Relaxed structures: CdHg4Se3Te2

Biaxial strain was applied to CdHg4Se3Te2 in the (001) plane. Positive strain is tensile. Indices refer to the conventional cell of the ordered crystal (Imm2). On the tetragonal axes of the simpler crystal in which Se and Te aren't told apart, (001) is of the type {001}. The atoms and the rest of the lattice relaxed, so that the only stress is the imposed one.

CdHg4Se3Te2 (Imm2), relaxed in SOGGA (VASP):
{"group": "Imm2", "cell": {"a": 4.45, "b": 4.453, "c": 30.972}, "sites": [["Cd", "2b", 0, 0.5, 0.4972], ["Hg", "2b", 0, 0.5, 0.1051], ["Hg", "2b", 0, 0.5, 0.2947], ["Hg", "2b", 0, 0.5, 0.6998], ["Hg", "2b", 0, 0.5, 0.9027], ["Se", "2a", 0, 0, 0.2472], ["Se", "2a", 0, 0, 0.4507], ["Se", "2a", 0, 0, 0.6527], ["Te", "2a", 0, 0, 0.0511], ["Te", "2a", 0, 0, 0.8488]]}

CdHg4Se3Te2 (Imm2), relaxed in r2SCAN+rVV10 (our DFT code):
{"group": "Imm2", "cell": {"a": 4.477, "b": 4.479, "c": 31.096}, "sites": [["Cd", "2a", 0, 0, 0.4971], ["Hg", "2a", 0, 0, 0.1053], ["Hg", "2a", 0, 0, 0.2945], ["Hg", "2a", 0, 0, 0.6998], ["Hg", "2a", 0, 0, 0.9027], ["Se", "2b", 0, 0.5, 0.247], ["Se", "2b", 0, 0.5, 0.4508], ["Se", "2b", 0, 0.5, 0.6529], ["Te", "2b", 0, 0.5, 0.0512], ["Te", "2b", 0, 0.5, 0.8487]]}

CdHg4Se3Te2 (Imm2), relaxed in HSE06 (our DFT code):
{"group": "Imm2", "cell": {"a": 4.484, "b": 4.486, "c": 31.508}, "sites": [["Cd", "2b", 0, 0.5, 0.4972], ["Hg", "2b", 0, 0.5, 0.105], ["Hg", "2b", 0, 0.5, 0.2948], ["Hg", "2b", 0, 0.5, 0.6999], ["Hg", "2b", 0, 0.5, 0.9024], ["Se", "2a", 0, 0, 0.2473], ["Se", "2a", 0, 0, 0.4505], ["Se", "2a", 0, 0, 0.6528], ["Te", "2a", 0, 0, 0.0514], ["Te", "2a", 0, 0, 0.8488]]}

CdHg4Se3Te2 (Imm2), relaxed in optB88-vdW (SIESTA):
{"group": "Imm2", "cell": {"a": 4.498, "b": 4.503, "c": 31.288}, "sites": [["Cd", "2a", 0, 0, 0.4968], ["Hg", "2a", 0, 0, 0.1055], ["Hg", "2a", 0, 0, 0.2944], ["Hg", "2a", 0, 0, 0.7001], ["Hg", "2a", 0, 0, 0.9027], ["Se", "2b", 0, 0.5, 0.2471], ["Se", "2b", 0, 0.5, 0.4502], ["Se", "2b", 0, 0.5, 0.6532], ["Te", "2b", 0, 0.5, 0.0514], ["Te", "2b", 0, 0.5, 0.8485]]}

CdHg4Se3Te2 (Imm2), -0.8% biaxial strain in the (001) plane, relaxed in r2SCAN (our DFT code):
{"group": "Imm2", "cell": {"a": 4.467, "b": 4.467, "c": 31.729}, "sites": [["Cd", "2b", 0, 0.5, 0.4972], ["Hg", "2b", 0, 0.5, 0.1051], ["Hg", "2b", 0, 0.5, 0.2947], ["Hg", "2b", 0, 0.5, 0.6998], ["Hg", "2b", 0, 0.5, 0.9027], ["Se", "2a", 0, 0, 0.2471], ["Se", "2a", 0, 0, 0.4508], ["Se", "2a", 0, 0, 0.6528], ["Te", "2a", 0, 0, 0.0511], ["Te", "2a", 0, 0, 0.8488]]}

CdHg4Se3Te2 (Imm2), -0.8% biaxial strain in the (001) plane, relaxed in PBEsol (our DFT code):
{"group": "Imm2", "cell": {"a": 4.427, "b": 4.428, "c": 31.442}, "sites": [["Cd", "2b", 0, 0.5, 0.4972], ["Hg", "2b", 0, 0.5, 0.105], ["Hg", "2b", 0, 0.5, 0.2948], ["Hg", "2b", 0, 0.5, 0.6998], ["Hg", "2b", 0, 0.5, 0.9028], ["Se", "2a", 0, 0, 0.2472], ["Se", "2a", 0, 0, 0.4507], ["Se", "2a", 0, 0, 0.6526], ["Te", "2a", 0, 0, 0.051], ["Te", "2a", 0, 0, 0.8488]]}

CdHg4Se3Te2 (Imm2), -0.8% biaxial strain in the (001) plane, relaxed in SOGGA (VASP):
{"group": "Imm2", "cell": {"a": 4.414, "b": 4.417, "c": 31.342}, "sites": [["Cd", "2b", 0, 0.5, 0.4972], ["Hg", "2b", 0, 0.5, 0.105], ["Hg", "2b", 0, 0.5, 0.2948], ["Hg", "2b", 0, 0.5, 0.6999], ["Hg", "2b", 0, 0.5, 0.9027], ["Se", "2a", 0, 0, 0.2473], ["Se", "2a", 0, 0, 0.4506], ["Se", "2a", 0, 0, 0.6527], ["Te", "2a", 0, 0, 0.0511], ["Te", "2a", 0, 0, 0.8488]]}

CdHg4Se3Te2 (Imm2), -0.8% biaxial strain in the (001) plane, relaxed in r2SCAN+rVV10 (our DFT code):
{"group": "Imm2", "cell": {"a": 4.441, "b": 4.443, "c": 31.486}, "sites": [["Cd", "2b", 0, 0.5, 0.4971], ["Hg", "2b", 0, 0.5, 0.1052], ["Hg", "2b", 0, 0.5, 0.2946], ["Hg", "2b", 0, 0.5, 0.6998], ["Hg", "2b", 0, 0.5, 0.9027], ["Se", "2a", 0, 0, 0.2471], ["Se", "2a", 0, 0, 0.4508], ["Se", "2a", 0, 0, 0.6528], ["Te", "2a", 0, 0, 0.0512], ["Te", "2a", 0, 0, 0.8487]]}

CdHg4Se3Te2 (Imm2), -0.8% biaxial strain in the (001) plane, relaxed in HSE06 (our DFT code):
{"group": "Imm2", "cell": {"a": 4.448, "b": 4.45, "c": 31.86}, "sites": [["Cd", "2b", 0, 0.5, 0.4973], ["Hg", "2b", 0, 0.5, 0.1049], ["Hg", "2b", 0, 0.5, 0.2949], ["Hg", "2b", 0, 0.5, 0.6999], ["Hg", "2b", 0, 0.5, 0.9024], ["Se", "2a", 0, 0, 0.2473], ["Se", "2a", 0, 0, 0.4505], ["Se", "2a", 0, 0, 0.6527], ["Te", "2a", 0, 0, 0.0513], ["Te", "2a", 0, 0, 0.8488]]}

CdHg4Se3Te2 (Imm2), +0.8% biaxial strain in the (001) plane, relaxed in r2SCAN (our DFT code):
{"group": "Imm2", "cell": {"a": 4.539, "b": 4.539, "c": 30.97}, "sites": [["Cd", "2a", 0, 0, 0.4971], ["Hg", "2a", 0, 0, 0.1053], ["Hg", "2a", 0, 0, 0.2945], ["Hg", "2a", 0, 0, 0.6998], ["Hg", "2a", 0, 0, 0.9027], ["Se", "2b", 0, 0.5, 0.247], ["Se", "2b", 0, 0.5, 0.4508], ["Se", "2b", 0, 0.5, 0.653], ["Te", "2b", 0, 0.5, 0.0512], ["Te", "2b", 0, 0.5, 0.8487]]}

CdHg4Se3Te2 (Imm2), +0.8% biaxial strain in the (001) plane, relaxed in PBEsol (our DFT code):
{"group": "Imm2", "cell": {"a": 4.498, "b": 4.499, "c": 30.693}, "sites": [["Cd", "2a", 0, 0, 0.4972], ["Hg", "2a", 0, 0, 0.1052], ["Hg", "2a", 0, 0, 0.2946], ["Hg", "2a", 0, 0, 0.6998], ["Hg", "2a", 0, 0, 0.9028], ["Se", "2b", 0, 0.5, 0.2471], ["Se", "2b", 0, 0.5, 0.4508], ["Se", "2b", 0, 0.5, 0.6528], ["Te", "2b", 0, 0.5, 0.0511], ["Te", "2b", 0, 0.5, 0.8488]]}

CdHg4Se3Te2 (Imm2), +0.8% biaxial strain in the (001) plane, relaxed in SOGGA (VASP):
{"group": "Imm2", "cell": {"a": 4.486, "b": 4.488, "c": 30.584}, "sites": [["Cd", "2a", 0, 0, 0.4971], ["Hg", "2a", 0, 0, 0.1051], ["Hg", "2a", 0, 0, 0.2947], ["Hg", "2a", 0, 0, 0.6999], ["Hg", "2a", 0, 0, 0.9027], ["Se", "2b", 0, 0.5, 0.2471], ["Se", "2b", 0, 0.5, 0.4507], ["Se", "2b", 0, 0.5, 0.6528], ["Te", "2b", 0, 0.5, 0.0512], ["Te", "2b", 0, 0.5, 0.8488]]}

CdHg4Se3Te2 (Imm2), +0.8% biaxial strain in the (001) plane, relaxed in r2SCAN+rVV10 (our DFT code):
{"group": "Imm2", "cell": {"a": 4.513, "b": 4.515, "c": 30.692}, "sites": [["Cd", "2b", 0, 0.5, 0.4971], ["Hg", "2b", 0, 0.5, 0.1054], ["Hg", "2b", 0, 0.5, 0.2944], ["Hg", "2b", 0, 0.5, 0.6998], ["Hg", "2b", 0, 0.5, 0.9026], ["Se", "2a", 0, 0, 0.2469], ["Se", "2a", 0, 0, 0.4508], ["Se", "2a", 0, 0, 0.653], ["Te", "2a", 0, 0, 0.0513], ["Te", "2a", 0, 0, 0.8486]]}

CdHg4Se3Te2 (Imm2), +0.8% biaxial strain in the (001) plane, relaxed in HSE06 (our DFT code):
{"group": "Imm2", "cell": {"a": 4.52, "b": 4.522, "c": 31.162}, "sites": [["Cd", "2b", 0, 0.5, 0.4972], ["Hg", "2b", 0, 0.5, 0.105], ["Hg", "2b", 0, 0.5, 0.2947], ["Hg", "2b", 0, 0.5, 0.6998], ["Hg", "2b", 0, 0.5, 0.9023], ["Se", "2a", 0, 0, 0.2472], ["Se", "2a", 0, 0, 0.4506], ["Se", "2a", 0, 0, 0.6529], ["Te", "2a", 0, 0, 0.0514], ["Te", "2a", 0, 0, 0.8487]]}

CdHg4Se3Te2 (Imm2), +1.6% biaxial strain in the (001) plane, relaxed in r2SCAN (our DFT code):
{"group": "Imm2", "cell": {"a": 4.575, "b": 4.575, "c": 30.584}, "sites": [["Cd", "2a", 0, 0, 0.4971], ["Hg", "2a", 0, 0, 0.1053], ["Hg", "2a", 0, 0, 0.2944], ["Hg", "2a", 0, 0, 0.6998], ["Hg", "2a", 0, 0, 0.9027], ["Se", "2b", 0, 0.5, 0.2469], ["Se", "2b", 0, 0.5, 0.4509], ["Se", "2b", 0, 0.5, 0.6531], ["Te", "2b", 0, 0.5, 0.0512], ["Te", "2b", 0, 0.5, 0.8487]]}

CdHg4Se3Te2 (Imm2), +1.6% biaxial strain in the (001) plane, relaxed in PBEsol (our DFT code):
{"group": "Imm2", "cell": {"a": 4.534, "b": 4.535, "c": 30.313}, "sites": [["Cd", "2b", 0, 0.5, 0.4971], ["Hg", "2b", 0, 0.5, 0.1052], ["Hg", "2b", 0, 0.5, 0.2945], ["Hg", "2b", 0, 0.5, 0.6998], ["Hg", "2b", 0, 0.5, 0.9028], ["Se", "2a", 0, 0, 0.247], ["Se", "2a", 0, 0, 0.4508], ["Se", "2a", 0, 0, 0.6529], ["Te", "2a", 0, 0, 0.0511], ["Te", "2a", 0, 0, 0.8487]]}

CdHg4Se3Te2 (Imm2), +1.6% biaxial strain in the (001) plane, relaxed in SOGGA (VASP):
{"group": "Imm2", "cell": {"a": 4.521, "b": 4.524, "c": 30.2}, "sites": [["Cd", "2b", 0, 0.5, 0.4971], ["Hg", "2b", 0, 0.5, 0.1052], ["Hg", "2b", 0, 0.5, 0.2946], ["Hg", "2b", 0, 0.5, 0.6998], ["Hg", "2b", 0, 0.5, 0.9027], ["Se", "2a", 0, 0, 0.247], ["Se", "2a", 0, 0, 0.4507], ["Se", "2a", 0, 0, 0.6529], ["Te", "2a", 0, 0, 0.0512], ["Te", "2a", 0, 0, 0.8487]]}

CdHg4Se3Te2 (Imm2), +1.6% biaxial strain in the (001) plane, relaxed in r2SCAN+rVV10 (our DFT code):
{"group": "Imm2", "cell": {"a": 4.549, "b": 4.55, "c": 30.291}, "sites": [["Cd", "2b", 0, 0.5, 0.497], ["Hg", "2b", 0, 0.5, 0.1055], ["Hg", "2b", 0, 0.5, 0.2942], ["Hg", "2b", 0, 0.5, 0.6998], ["Hg", "2b", 0, 0.5, 0.9027], ["Se", "2a", 0, 0, 0.2468], ["Se", "2a", 0, 0, 0.4508], ["Se", "2a", 0, 0, 0.6532], ["Te", "2a", 0, 0, 0.0513], ["Te", "2a", 0, 0, 0.8486]]}

CdHg4Se3Te2 (Imm2), +1.6% biaxial strain in the (001) plane, relaxed in HSE06 (our DFT code):
{"group": "Imm2", "cell": {"a": 4.556, "b": 4.558, "c": 30.824}, "sites": [["Cd", "2a", 0, 0, 0.4972], ["Hg", "2a", 0, 0, 0.1051], ["Hg", "2a", 0, 0, 0.2946], ["Hg", "2a", 0, 0, 0.6998], ["Hg", "2a", 0, 0, 0.9023], ["Se", "2b", 0, 0.5, 0.2472], ["Se", "2b", 0, 0.5, 0.4506], ["Se", "2b", 0, 0.5, 0.653], ["Te", "2b", 0, 0.5, 0.0515], ["Te", "2b", 0, 0.5, 0.8487]]}

CdHg4Se3Te2 (Imm2), +1.6% biaxial strain in the (001) plane, relaxed in optB88-vdW (SIESTA):
{"group": "Imm2", "cell": {"a": 4.57, "b": 4.575, "c": 30.427}, "sites": [["Cd", "2b", 0, 0.5, 0.4968], ["Hg", "2b", 0, 0.5, 0.1058], ["Hg", "2b", 0, 0.5, 0.2941], ["Hg", "2b", 0, 0.5, 0.7001], ["Hg", "2b", 0, 0.5, 0.9028], ["Se", "2a", 0, 0, 0.2468], ["Se", "2a", 0, 0, 0.4502], ["Se", "2a", 0, 0, 0.6535], ["Te", "2a", 0, 0, 0.0516], ["Te", "2a", 0, 0, 0.8483]]}

CdHg4Se3Te2 (Imm2), +1.6% biaxial strain in the (001) plane, other dimensions held, relaxed in r2SCAN (our DFT code):
{"group": "Imm2", "cell": {"a": 4.575, "b": 4.575, "c": 31.356}, "sites": [["Cd", "2a", 0, 0, 0.4972], ["Hg", "2a", 0, 0, 0.1051], ["Hg", "2a", 0, 0, 0.2946], ["Hg", "2a", 0, 0, 0.6998], ["Hg", "2a", 0, 0, 0.9026], ["Se", "2b", 0, 0.5, 0.247], ["Se", "2b", 0, 0.5, 0.4508], ["Se", "2b", 0, 0.5, 0.6529], ["Te", "2b", 0, 0.5, 0.0512], ["Te", "2b", 0, 0.5, 0.8487]]}

CdHg4Se3Te2 (Imm2), +1.6% biaxial strain in the (001) plane, other dimensions held, relaxed in PBEsol (our DFT code):
{"group": "Imm2", "cell": {"a": 4.534, "b": 4.535, "c": 31.075}, "sites": [["Cd", "2a", 0, 0, 0.4972], ["Hg", "2a", 0, 0, 0.1051], ["Hg", "2a", 0, 0, 0.2947], ["Hg", "2a", 0, 0, 0.6998], ["Hg", "2a", 0, 0, 0.9026], ["Se", "2b", 0, 0.5, 0.2471], ["Se", "2b", 0, 0.5, 0.4507], ["Se", "2b", 0, 0.5, 0.6528], ["Te", "2b", 0, 0.5, 0.0511], ["Te", "2b", 0, 0.5, 0.8488]]}

CdHg4Se3Te2 (Imm2), +1.6% biaxial strain in the (001) plane, other dimensions held, relaxed in SOGGA (VASP):
{"group": "Imm2", "cell": {"a": 4.521, "b": 4.524, "c": 30.972}, "sites": [["Cd", "2a", 0, 0, 0.4972], ["Hg", "2a", 0, 0, 0.1051], ["Hg", "2a", 0, 0, 0.2947], ["Hg", "2a", 0, 0, 0.6998], ["Hg", "2a", 0, 0, 0.9025], ["Se", "2b", 0, 0.5, 0.2472], ["Se", "2b", 0, 0.5, 0.4506], ["Se", "2b", 0, 0.5, 0.6528], ["Te", "2b", 0, 0.5, 0.0512], ["Te", "2b", 0, 0.5, 0.8488]]}

CdHg4Se3Te2 (Imm2), +1.6% biaxial strain in the (001) plane, other dimensions held, relaxed in r2SCAN+rVV10 (our DFT code):
{"group": "Imm2", "cell": {"a": 4.549, "b": 4.55, "c": 31.1}, "sites": [["Cd", "2b", 0, 0.5, 0.4971], ["Hg", "2b", 0, 0.5, 0.1053], ["Hg", "2b", 0, 0.5, 0.2944], ["Hg", "2b", 0, 0.5, 0.6998], ["Hg", "2b", 0, 0.5, 0.9025], ["Se", "2a", 0, 0, 0.247], ["Se", "2a", 0, 0, 0.4508], ["Se", "2a", 0, 0, 0.653], ["Te", "2a", 0, 0, 0.0513], ["Te", "2a", 0, 0, 0.8487]]}

CdHg4Se3Te2 (Imm2), +1.6% biaxial strain in the (001) plane, other dimensions held, relaxed in HSE06 (our DFT code):
{"group": "Imm2", "cell": {"a": 4.556, "b": 4.558, "c": 31.509}, "sites": [["Cd", "2a", 0, 0, 0.4973], ["Hg", "2a", 0, 0, 0.105], ["Hg", "2a", 0, 0, 0.2948], ["Hg", "2a", 0, 0, 0.6998], ["Hg", "2a", 0, 0, 0.9022], ["Se", "2b", 0, 0.5, 0.2473], ["Se", "2b", 0, 0.5, 0.4505], ["Se", "2b", 0, 0.5, 0.6529], ["Te", "2b", 0, 0.5, 0.0515], ["Te", "2b", 0, 0.5, 0.8488]]}
